Relaxed structures: PdAuSn8

Films of PdAuSn8 with (100) faces were cut to different thicknesses. Each has the bulk's composition, and bare surfaces. Indices refer to the conventional cell of the ordered crystal (C222). The in-plane lattice was held at the bulk's, and all atoms relaxed.

The (100) surface of PdAuSn8 (C222), 6.6 Å film, relaxed in PBE:
20
Lattice="11.7153 0 0 0 6.6298 0 0 0 18.5317" pbc="T T F"
Sn 1.233 1.344 7.057
Sn 10.671 5.285 7.057
Sn 7.072 1.922 7.152
Sn 4.832 4.707 7.152
Sn 9.908 1.434 8.102
Sn 4.076 1.776 8.108
Sn 7.828 4.853 8.108
Sn 1.995 5.196 8.102
Au 0.094 3.315 8.825
Pd 5.952 0 8.965
Pd 0.094 0 9.566
Au 5.952 3.315 9.706
Sn 7.853 1.434 10.43
Sn 1.97 1.776 10.424
Sn 9.933 4.853 10.424
Sn 4.051 5.196 10.43
Sn 10.689 1.922 11.379
Sn 1.214 4.707 11.379
Sn 4.813 1.344 11.475
Sn 7.09 5.285 11.475

The (100) surface of PdAuSn8 (C222), 9.9 Å film, relaxed in PBE:
30
Lattice="11.7153 0 0 0 6.6298 0 0 0 21.827" pbc="T T F"
Sn 1.133 1.144 6.418
Sn 6.891 2.116 6.428
Sn 5.013 4.513 6.428
Sn 10.771 5.486 6.418
Au 0.094 3.315 7.795
Pd 5.952 0 7.853
Sn 4.476 2.262 8.516
Sn 7.428 4.368 8.516
Sn 10.41 0.962 8.594
Sn 1.493 5.667 8.594
Sn 7.528 1.307 9.63
Sn 4.376 5.322 9.63
Sn 1.66 2.039 9.819
Sn 10.243 4.591 9.819
Pd 0.094 0 10.913
Au 5.952 3.315 10.913
Sn 10.243 2.039 12.008
Sn 1.66 4.591 12.008
Sn 4.376 1.307 12.197
Sn 7.528 5.322 12.197
Sn 1.493 0.962 13.233
Sn 10.41 5.667 13.233
Sn 7.428 2.262 13.311
Sn 4.476 4.368 13.311
Pd 5.952 0 13.974
Au 0.094 3.315 14.032
Sn 10.771 1.144 15.409
Sn 5.013 2.116 15.399
Sn 6.891 4.513 15.399
Sn 1.133 5.486 15.409

The (100) surface of PdAuSn8 (C222), 13.2 Å film, relaxed in PBE:
40
Lattice="11.7153 0 0 0 6.6298 0 0 0 25.1222" pbc="T T F"
Sn 1.195 1.152 6.465
Sn 10.709 5.477 6.465
Sn 6.935 2.091 6.612
Sn 4.969 4.538 6.612
Au 0.094 3.315 7.794
Pd 5.952 0 7.992
Sn 10.351 0.984 8.564
Sn 4.446 2.231 8.613
Sn 7.457 4.398 8.613
Sn 1.552 5.646 8.564
Sn 7.523 1.294 9.81
Sn 1.638 2.034 9.809
Sn 10.266 4.595 9.809
Sn 4.381 5.335 9.81
Pd 0.094 0 10.892
Au 5.952 3.315 11.053
Sn 10.298 2.171 11.852
Sn 1.606 4.458 11.852
Sn 4.496 1.022 12.04
Sn 7.407 5.607 12.04
Sn 1.55 1.022 13.082
Sn 10.354 5.607 13.082
Sn 7.464 2.171 13.27
Sn 4.44 4.458 13.27
Au 0.094 3.315 14.07
Pd 5.952 0 14.23
Sn 10.238 1.294 15.313
Sn 4.408 2.034 15.313
Sn 7.496 4.595 15.313
Sn 1.665 5.335 15.313
Sn 1.6 2.231 16.509
Sn 10.304 4.398 16.509
Sn 7.41 0.984 16.559
Sn 4.494 5.646 16.559
Pd 0.094 0 17.13
Au 5.952 3.315 17.329
Sn 10.826 2.091 18.511
Sn 1.077 4.538 18.511
Sn 4.851 1.152 18.657
Sn 7.052 5.477 18.657
